Crystal record: RhAl4 (R-3m)

RhAl4 was built from NiAl4 (R-3m; itself made from Al by substitution) by replacing Ni by Rh.

We optimised the atoms and lattice with plane-wave PBE in Quantum ESPRESSO, keeping the symmetry. For comparison we relaxed it with the machine-learned potential MACE-MPA-0 and BLYP (VASP).

Computing times, on virtual CPUs of a shared server
Method | k-points | One run
PBE (Quantum ESPRESSO) | 16×16×16 | 80 s on 8 CPUs
BLYP (VASP) | 16×16×16 | not given
MACE-MPA-0 | n/a | under 1 s on 1 CPU
One run is the wall time to compute the 5-atom cell from scratch, at fixed geometry with those k-points, plus any analysis of its bands, orbitals and charges, which differs between methods.

The density of states is a broadened average over interpolated bands, and can be 20% or more from the value at the Fermi level itself.

The crystal is trigonal (R-3m). Its primitive cell in fractional coordinates:
a, b, c = 2.918, 2.918, 10.798 Å; α, β, γ = 97.77°, 82.23°, 120°
Al 0.3931 0.6069 0.8206
Al 0.7981 0.2019 0.6058
Al 0.2019 0.7981 0.3942
Al 0.6069 0.3931 0.1794
Rh 0 0 0

Property | PBE | MACE-MPA-0 | BLYP
Formation energy (eV/atom) | −0.320 | −0.341 | −0.352
Volume per atom (Å³) | 15.73 | 15.48 | 16.77
Bulk modulus (GPa) | n/a | 93 | n/a
Density of states at E_F (states/eV per atom) | 0.47 | n/a | 0.49

It has no band gap in PBE.

At 0 K, MACE-MPA-0 finds no imaginary vibration in a supercell of 80 atoms.